Relaxed structures: HfZrMo4

The amount of Cr in HfZrMo4 was varied, by putting it in place of one Mo atom in cells of 24 and 6 atoms. In each cell the atoms and the lattice relaxed.

Cr substituting for Mo in HfZrMo4 (F-43m), 6.25% Cr, relaxed in PBE (VASP):
{"group": "R3m", "cell": {"a": 10.715, "c": 13.052}, "sites": [["Cr", "3a", 0, 0, 0.625], ["Hf", "3a", 0, 0, 0.2509], ["Hf", "9b", 0.0008, 0.5004, 0.25], ["Mo", "9b", 0.0824, 0.1648, 0.7886], ["Mo", "9b", 0.1648, 0.0824, 0.4614], ["Mo", "9b", 0.1667, 0.3334, 0.9583], ["Mo", "18c", 0, 0.2507, 0.125], ["Zr", "3a", 0, 0, 0.9991], ["Zr", "9b", 0.1671, 0.3342, 0.3333]]}

Cr substituting for Mo in HfZrMo4 (F-43m), 25% Cr, relaxed in PBE (VASP):
6
Lattice="3.7626 -2.6605 -2.6605 0.0462 0 -5.2558 3.7626 2.6605 -2.6605" pbc="T T T"
Hf 5.674 0 -7.939
Cr 2.862 0 -6.594
Mo 4.72 -1.33 -5.297
Mo 4.72 1.33 -5.297
Zr 0.052 0 -5.248
Mo 2.839 0 -3.967
